Relaxed structures: LaYSc2O6

In LaYSc2O6, every Sc atom was replaced by Al, Ti, Ga or In. Each began in the structure of LaYSc2O6, and the atoms and the lattice relaxed within its symmetry.

LaYSc2O6 (P3m1), unstable to distortion according to a learned potential, relaxed in PBEsol (VASP):
{"group": "P3m1", "cell": {"a": 3.599, "c": 11.362}, "sites": [["La", "1c", "2/3", "1/3", 0.1111], ["O", "1a", 0, 0, 0.1863], ["O", "1a", 0, 0, 0.6753], ["O", "1b", "1/3", "2/3", 0.52], ["O", "1b", "1/3", "2/3", 0.9764], ["O", "1c", "2/3", "1/3", 0.3385], ["O", "1c", "2/3", "1/3", 0.8159], ["Sc", "1a", 0, 0, 0.8548], ["Sc", "1c", "2/3", "1/3", 0.6314], ["Y", "1a", 0, 0, 0.3902]]}

LaYSc2O6 (P3m1), unstable to distortion according to a learned potential, relaxed in LAK (VASP):
{"group": "P3m1", "cell": {"a": 3.636, "c": 11.702}, "sites": [["La", "1c", "2/3", "1/3", 0.1112], ["O", "1a", 0, 0, 0.1852], ["O", "1a", 0, 0, 0.6762], ["O", "1b", "1/3", "2/3", 0.5204], ["O", "1b", "1/3", "2/3", 0.975], ["O", "1c", "2/3", "1/3", 0.3396], ["O", "1c", "2/3", "1/3", 0.815], ["Sc", "1a", 0, 0, 0.8544], ["Sc", "1c", "2/3", "1/3", 0.6323], ["Y", "1a", 0, 0, 0.3906]]}

LaYIn2O6 (P3m1), unstable to distortion according to a learned potential, relaxed in LAK (VASP):
{"group": "P3m1", "cell": {"a": 3.682, "c": 11.945}, "sites": [["In", "1a", 0, 0, 0.8613], ["In", "1c", "2/3", "1/3", 0.6246], ["La", "1c", "2/3", "1/3", 0.1153], ["O", "1a", 0, 0, 0.1866], ["O", "1a", 0, 0, 0.6718], ["O", "1b", "1/3", "2/3", 0.5102], ["O", "1b", "1/3", "2/3", 0.9866], ["O", "1c", "2/3", "1/3", 0.337], ["O", "1c", "2/3", "1/3", 0.8217], ["Y", "1a", 0, 0, 0.385]]}

LaYTi2O6 (P3m1), held on the lattice of LaYSc2O6, spin-polarized, relaxed in PBEsol (VASP):
{"group": "P3m1", "cell": {"a": 3.599, "c": 11.361}, "sites": [["La", "1c", "2/3", "1/3", 0.1053], ["O", "1a", 0, 0, 0.1833], ["O", "1a", 0, 0, 0.6754], ["O", "1b", "1/3", "2/3", 0.5296], ["O", "1b", "1/3", "2/3", 0.9667], ["O", "1c", "2/3", "1/3", 0.3431], ["O", "1c", "2/3", "1/3", 0.8135], ["Ti", "1a", 0, 0, 0.8488], ["Ti", "1c", "2/3", "1/3", 0.6384], ["Y", "1a", 0, 0, 0.396]]}
